Computed properties of MgZnSiO4 (P2/m)

This crystal was built from CdZnSnO4 (P2/m; itself made from Cd2SnO4 by substitution) by replacing Sn by Si, then replacing Cd by Mg.

Method
VASP relaxed the cell in PBEsol, with PBE PAW potentials (O, Mg, Si, Zn), a 520 eV cutoff, Gaussian smearing of 0.02 eV. That geometry also served for the hybrid HSE06 (VASP). A copy was also relaxed with the machine-learned potential SevenNet-0+D3(BJ).

Computing times, on virtual CPUs of a shared Intel Xeon server
Method | k-points | One run
PBEsol (VASP) | 5×9×3 | 2.5 min on 1 CPU
r2SCAN (VASP) | 5×9×3 | 3.3 min on 6 CPUs
mBEEF (VASP) | 5×9×3 | 2.8 min on 8 CPUs
HSEsol (VASP) | 3×5×2 | 5.5 min on 16 CPUs
HSE06 (VASP) | 3×5×2 | 5.7 min on 16 CPUs
SevenNet-0+D3(BJ) | n/a | under 1 s on 1 CPU
One run is the wall time to compute the 14-atom cell from scratch, at fixed geometry with those k-points, plus any analysis of its bands, orbitals and charges, which differs between methods.

Structure
The crystal is monoclinic (P2/m). Its primitive cell in POSCAR format:
MgZnSiO4
1.0
4.9655 0 0.0194
0 2.8002 0
0.0378 0 9.0786
O Zn Mg Si
8 2 2 2
Direct
0.1599 0 0.8246
0.8401 0 0.1754
0.6553 0 0.6768
0.3447 0 0.3232
0.2861 0.5 0.558
0.7139 0.5 0.442
0.2211 0.5 0.0533
0.7789 0.5 0.9467
0.0426 0.5 0.3147
0.9574 0.5 0.6853
0.4543 0.5 0.8138
0.5457 0.5 0.1862
0 0 0
0.5 0 0.5

Properties
Property | Method and value
Band gap (eV) | PBEsol gives 3.50, HSE06 gives 5.43
Formation energy (eV/atom) | PBEsol gives −2.394, SevenNet-0+D3(BJ) gives −2.383
Volume per atom (Å³) | PBEsol gives 9.02, SevenNet-0+D3(BJ) gives 9.01
Mean static permittivity | PBEsol gives 15.5
Bulk modulus (GPa) | PBEsol gives 147, SevenNet-0+D3(BJ) gives 163
Harmonic-mean electron mass (m_e) | PBEsol gives 0.341

In PBEsol the gap is indirect; the valence edge is mainly O p; the conduction edge is mainly O s and Zn s.

Stability
At 0 K, PBEsol finds no imaginary vibration at the zone centre.